Relaxed structures: YScO3

In YScO3, every Sc atom was replaced by Al, La or Lu. Each began in the structure of YScO3, and the atoms and the lattice relaxed within its symmetry.

YScO3 (P3m1), unstable to distortion according to a learned potential, relaxed in r2SCAN (VASP):
{"group": "P3m1", "cell": {"a": 3.53, "c": 5.727}, "sites": [["O", "1a", 0, 0, 0.369], ["O", "1b", "1/3", "2/3", 0.0016], ["O", "1c", "2/3", "1/3", 0.6678], ["Sc", "1a", 0, 0, 0.7324], ["Y", "1c", "2/3", "1/3", 0.2292]]}

YAlO3 (P3m1), relaxed in r2SCAN (VASP):
{"group": "P3m1", "cell": {"a": 3.306, "c": 6.444}, "sites": [["Al", "1a", 0, 0, 0.6679], ["O", "1a", 0, 0, 0.3952], ["O", "1b", "1/3", "2/3", 0.0363], ["O", "1c", "2/3", "1/3", 0.7075], ["Y", "1c", "2/3", "1/3", 0.193]]}

YLuO3 (P3m1), relaxed in r2SCAN (VASP):
{"group": "P3m1", "cell": {"a": 3.62, "c": 5.8}, "sites": [["Lu", "1a", 0, 0, 0.746], ["O", "1a", 0, 0, 0.3581], ["O", "1b", "1/3", "2/3", 0.0001], ["O", "1c", "2/3", "1/3", 0.6518], ["Y", "1c", "2/3", "1/3", 0.2439]]}

YAlO3 (P3m1), held on the lattice of YScO3, relaxed in r2SCAN (VASP):
{"group": "P3m1", "cell": {"a": 3.53, "c": 5.728}, "sites": [["Al", "1a", 0, 0, 0.6896], ["O", "1a", 0, 0, 0.384], ["O", "1b", "1/3", "2/3", 0.0243], ["O", "1c", "2/3", "1/3", 0.7142], ["Y", "1c", "2/3", "1/3", 0.1879]]}

YAlO3 (P3m1), held on the lattice of YScO3, relaxed in PBE (ABINIT):
{"group": "P3m1", "cell": {"a": 3.537, "c": 5.793}, "sites": [["Al", "1a", 0, 0, 0.6886], ["O", "1a", 0, 0, 0.3837], ["O", "1b", "1/3", "2/3", 0.0259], ["O", "1c", "2/3", "1/3", 0.7151], ["Y", "1c", "2/3", "1/3", 0.1867]]}
